Relaxed structures: InGa3N4

In InGa3N4, every In atom was replaced by Al, As, Y or Bi. Each began in the structure of InGa3N4, and the atoms and the lattice relaxed within its symmetry.

InGa3N4 (Pmm2), relaxed in r2SCAN (VASP):
{"group": "Pmm2", "cell": {"a": 3.261, "b": 6.561, "c": 4.632}, "sites": [["Ga", "1d", 0.5, 0.5, 0.4971], ["Ga", "2g", 0, 0.2598, 0.9997], ["In", "1c", 0.5, 0, 0.4987], ["N", "1a", 0, 0, 0.7936], ["N", "1b", 0, 0.5, 0.7397], ["N", "2h", 0.5, 0.2683, 0.2357]]}

InGa3N4 (Pmm2), relaxed in PBEsol (VASP):
{"group": "Pmm2", "cell": {"a": 3.254, "b": 6.546, "c": 4.62}, "sites": [["Ga", "1d", 0.5, 0.5, 0.4976], ["Ga", "2g", 0, 0.2597, 0.9997], ["In", "1c", 0.5, 0, 0.4983], ["N", "1a", 0, 0, 0.7937], ["N", "1b", 0, 0.5, 0.7398], ["N", "2h", 0.5, 0.2684, 0.2356]]}

InGa3N4 (Pmm2), relaxed in PBEsol+D3(BJ) (GPAW):
{"group": "Pmm2", "cell": {"a": 3.269, "b": 6.57, "c": 4.638}, "sites": [["Ga", "1d", 0.5, 0.5, 0.4983], ["Ga", "2g", 0, 0.2588, 0.9997], ["In", "1c", 0.5, 0, 0.4986], ["N", "1a", 0, 0, 0.7866], ["N", "1b", 0, 0.5, 0.741], ["N", "2h", 0.5, 0.2652, 0.2381]]}

InGa3N4 (Pmm2), relaxed in MS-B86bl (VASP):
{"group": "Pmm2", "cell": {"a": 3.272, "b": 6.583, "c": 4.645}, "sites": [["Ga", "1d", 0.5, 0.5, 0.4983], ["Ga", "2g", 0, 0.2598, 0.9997], ["In", "1c", 0.5, 0, 0.4978], ["N", "1a", 0, 0, 0.7949], ["N", "1b", 0, 0.5, 0.7396], ["N", "2h", 0.5, 0.2694, 0.235]]}

AlGa3N4 (Pmm2), relaxed in r2SCAN (VASP):
{"group": "Pmm2", "cell": {"a": 3.162, "b": 6.325, "c": 4.469}, "sites": [["Al", "1c", 0.5, 0, 0.5007], ["Ga", "1d", 0.5, 0.5, 0.4993], ["Ga", "2g", 0, 0.2469, 0], ["N", "1a", 0, 0, 0.7355], ["N", "1b", 0, 0.5, 0.7531], ["N", "2h", 0.5, 0.2433, 0.2557]]}

AsGa3N4 (Pmm2), unstable to distortion according to a learned potential, relaxed in PBEsol (VASP):
{"group": "Pmm2", "cell": {"a": 3.207, "b": 6.692, "c": 4.596}, "sites": [["As", "1c", 0.5, 0, 0.495], ["Ga", "1d", 0.5, 0.5, 0.4976], ["Ga", "2g", 0, 0.2638, 0.0013], ["N", "1a", 0, 0, 0.7924], ["N", "1b", 0, 0.5, 0.7406], ["N", "2h", 0.5, 0.2748, 0.2358]]}

AsGa3N4 (Pmm2), unstable to distortion according to a learned potential, relaxed in MS-B86bl (VASP):
{"group": "Pmm2", "cell": {"a": 3.232, "b": 6.733, "c": 4.617}, "sites": [["As", "1c", 0.5, 0, 0.4983], ["Ga", "1d", 0.5, 0.5, 0.4987], ["Ga", "2g", 0, 0.2636, 0.0008], ["N", "1a", 0, 0, 0.7916], ["N", "1b", 0, 0.5, 0.74], ["N", "2h", 0.5, 0.2749, 0.2349]]}

YGa3N4 (Pmm2), relaxed in r2SCAN (VASP):
{"group": "Pmm2", "cell": {"a": 3.318, "b": 6.793, "c": 4.58}, "sites": [["Ga", "1d", 0.5, 0.5, 0.4914], ["Ga", "2g", 0, 0.2668, 0.0005], ["N", "1a", 0, 0, 0.8133], ["N", "1b", 0, 0.5, 0.7339], ["N", "2h", 0.5, 0.2762, 0.2317], ["Y", "1c", 0.5, 0, 0.4969]]}

YGa3N4 (Pmm2), relaxed in PBEsol (VASP):
{"group": "Pmm2", "cell": {"a": 3.306, "b": 6.765, "c": 4.569}, "sites": [["Ga", "1d", 0.5, 0.5, 0.492], ["Ga", "2g", 0, 0.2664, 0.0005], ["N", "1a", 0, 0, 0.8115], ["N", "1b", 0, 0.5, 0.7342], ["N", "2h", 0.5, 0.2757, 0.2321], ["Y", "1c", 0.5, 0, 0.4971]]}

YGa3N4 (Pmm2), relaxed in MS-B86bl (VASP):
{"group": "Pmm2", "cell": {"a": 3.327, "b": 6.829, "c": 4.594}, "sites": [["Ga", "1d", 0.5, 0.5, 0.4868], ["Ga", "2g", 0, 0.2676, 0.0011], ["N", "1a", 0, 0, 0.8134], ["N", "1b", 0, 0.5, 0.7332], ["N", "2h", 0.5, 0.2755, 0.2327], ["Y", "1c", 0.5, 0, 0.4991]]}

BiGa3N4 (Pmm2), relaxed in PBEsol (VASP):
{"group": "Pmm2", "cell": {"a": 3.277, "b": 6.906, "c": 4.677}, "sites": [["Bi", "1c", 0.5, 0, 0.4896], ["Ga", "1d", 0.5, 0.5, 0.4922], ["Ga", "2g", 0, 0.2727, 0.0012], ["N", "1a", 0, 0, 0.8412], ["N", "1b", 0, 0.5, 0.7306], ["N", "2h", 0.5, 0.2895, 0.222]]}

BiGa3N4 (Pmm2), relaxed in PBEsol+D3(BJ) (GPAW):
{"group": "Pmm2", "cell": {"a": 3.295, "b": 6.905, "c": 4.699}, "sites": [["Bi", "1c", 0.5, 0, 0.49], ["Ga", "1d", 0.5, 0.5, 0.4939], ["Ga", "2g", 0, 0.2713, 0.0001], ["N", "1a", 0, 0, 0.8341], ["N", "1b", 0, 0.5, 0.7324], ["N", "2h", 0.5, 0.2858, 0.2247]]}

BiGa3N4 (Pmm2), relaxed in MS-B86bl (VASP):
{"group": "Pmm2", "cell": {"a": 3.284, "b": 6.989, "c": 4.694}, "sites": [["Bi", "1c", 0.5, 0, 0.4901], ["Ga", "1d", 0.5, 0.5, 0.4908], ["Ga", "2g", 0, 0.2734, 0.0011], ["N", "1a", 0, 0, 0.8411], ["N", "1b", 0, 0.5, 0.7305], ["N", "2h", 0.5, 0.2899, 0.2226]]}

AsGa3N4 (Pmm2), held on the lattice of InGa3N4, relaxed in r2SCAN (VASP):
{"group": "Pmm2", "cell": {"a": 3.261, "b": 6.561, "c": 4.632}, "sites": [["As", "1c", 0.5, 0, 0.5044], ["Ga", "1d", 0.5, 0.5, 0.4985], ["Ga", "2g", 0, 0.2632, 0.0021], ["N", "1a", 0, 0, 0.7922], ["N", "1b", 0, 0.5, 0.7373], ["N", "2h", 0.5, 0.2732, 0.2317]]}

AsGa3N4 (Pmm2), held on the lattice of InGa3N4, relaxed in PBEsol (VASP):
{"group": "Pmm2", "cell": {"a": 3.254, "b": 6.547, "c": 4.619}, "sites": [["As", "1c", 0.5, 0, 0.4988], ["Ga", "1d", 0.5, 0.5, 0.5], ["Ga", "2g", 0, 0.2623, 0.0021], ["N", "1a", 0, 0, 0.7918], ["N", "1b", 0, 0.5, 0.7386], ["N", "2h", 0.5, 0.2726, 0.2333]]}

AsGa3N4 (Pmm2), held on the lattice of InGa3N4, relaxed in MS-B86bl (VASP):
{"group": "Pmm2", "cell": {"a": 3.272, "b": 6.583, "c": 4.645}, "sites": [["As", "1c", 0.5, 0, 0.5009], ["Ga", "1d", 0.5, 0.5, 0.5003], ["Ga", "2g", 0, 0.2622, 0.0016], ["N", "1a", 0, 0, 0.7913], ["N", "1b", 0, 0.5, 0.7385], ["N", "2h", 0.5, 0.2728, 0.233]]}
